Relaxed structures: SnMoSe4

In SnMoSe4, one Se atom in 16 (next to 3 Mo) was replaced by P or As. All runs used one cell of 24 atoms, in which the atoms and the lattice relaxed.

P substituting for Se (next to 3 Mo) in SnMoSe4 (P-6m2), 1 in 16, relaxed in rev-vdW-DF2 (VASP):
{"group": "P3m1", "cell": {"a": 7.087, "c": 12.362}, "sites": [["Mo", "1c", "2/3", "1/3", 0.0064], ["Mo", "3d", 0.1646, 0.3291, 0.0051], ["P", "1a", 0, 0, 0.1195], ["Se", "1a", 0, 0, 0.873], ["Se", "1c", "2/3", "1/3", 0.3497], ["Se", "1c", "2/3", "1/3", 0.6391], ["Se", "3d", 0.0011, 0.5005, 0.1335], ["Se", "3d", 0.1632, 0.3264, 0.3511], ["Se", "3d", 0.1689, 0.3378, 0.6423], ["Se", "3d", 0.5013, 0.0026, 0.8765], ["Sn", "1a", 0, 0, 0.5019], ["Sn", "3d", 0.0008, 0.5004, 0.495]]}

As substituting for Se (next to 3 Mo) in SnMoSe4 (P-6m2), 1 in 16, relaxed in rev-vdW-DF2 (VASP):
{"group": "P3m1", "cell": {"a": 7.105, "c": 12.335}, "sites": [["As", "1a", 0, 0, 0.1323], ["Mo", "1c", "2/3", "1/3", 0.004], ["Mo", "3d", 0.1676, 0.3353, 0.0036], ["Se", "1a", 0, 0, 0.8769], ["Se", "1c", "2/3", "1/3", 0.3533], ["Se", "1c", "2/3", "1/3", 0.6427], ["Se", "3d", 0.0001, 0.5001, 0.1318], ["Se", "3d", 0.1654, 0.3308, 0.6414], ["Se", "3d", 0.1668, 0.3336, 0.35], ["Se", "3d", 0.5008, 0.0016, 0.8742], ["Sn", "1a", 0, 0, 0.4946], ["Sn", "3d", 0.0008, 0.5004, 0.4978]]}
